Crystal record: Pd2Au2AgCu2 (C2/m)

The starting structure is a calculated one from the Alexandria database (agm004550245).

Method
Structure relaxed by r2SCAN in our DFT code. Also run on that structure: the hybrid HSE06 (our DFT code). Relaxed separately: PBEsol (our DFT code) and the machine-learned potential PET-OMat-S.

Computing times, on virtual CPUs of a shared AMD EPYC server
Method | k-points | One run
r2SCAN (our DFT code) | 10×10×6 | 1.7 min on 1 CPU
r2SCAN (VASP) | 10×10×6 | not given
PBEsol (our DFT code) | 10×10×6 | 68 s on 1 CPU
r2SCAN+SOC (our DFT code) | 10×10×6 | 88 s on 4 CPUs
HSE06 (our DFT code) | 10×10×6 | 63 s on 12 CPUs
HSEsol (our DFT code) | 10×10×6 | 49 s on 12 CPUs
PET-OMat-S | n/a | under 1 s on 1 CPU
One run is the wall time to compute the 7-atom cell from scratch, at fixed geometry with those k-points, plus any analysis of its bands, orbitals and charges, which differs between methods.

HSE06 tends to make a metal's bands too wide and its moments too large, so a GGA is often nearer to measurement. The density of states is a broadened average over interpolated bands, and can be 20% or more from the value at the Fermi level itself.

Properties
Property | Method and value
Formation energy (eV/atom) | r2SCAN gives −0.099, PBEsol gives −0.082, PET-OMat-S gives −0.096
Volume per atom (Å³) | r2SCAN gives 15.04, PBEsol gives 14.66, PET-OMat-S gives 15.43
Bulk modulus (GPa) | PBEsol gives 172, PET-OMat-S gives 137
Density of states at E_F (states/eV per atom) | r2SCAN gives 0.28, HSE06 gives 0.22, PBEsol gives 0.29
Shear modulus (GPa) | PBEsol gives 40, PET-OMat-S gives 32
Debye temperature from elasticity (K) | PBEsol gives 237, PET-OMat-S gives 213
Highest phonon at Γ (cm⁻¹) | PBEsol gives 196, PET-OMat-S gives 179

It has no band gap in r2SCAN. It has none in HSE06 or HSEsol either.

Stability
At 0 K, PBEsol finds no imaginary vibration at the zone centre.

Structure
The crystal is monoclinic (C2/m). Its primitive cell in extended XYZ format, in Å:
7
Lattice="4.436 -2.0005 0.0016 4.436 2.0005 0.0016 -0.5497 0 5.9297" pbc="T T T"
Cu 0.974 0 2.549
Cu 7.349 0 3.384
Pd 2.132 0 4.978
Pd 6.19 0 0.955
Ag 0 0 0
Au 3.507 0 1.762
Au 4.816 0 4.171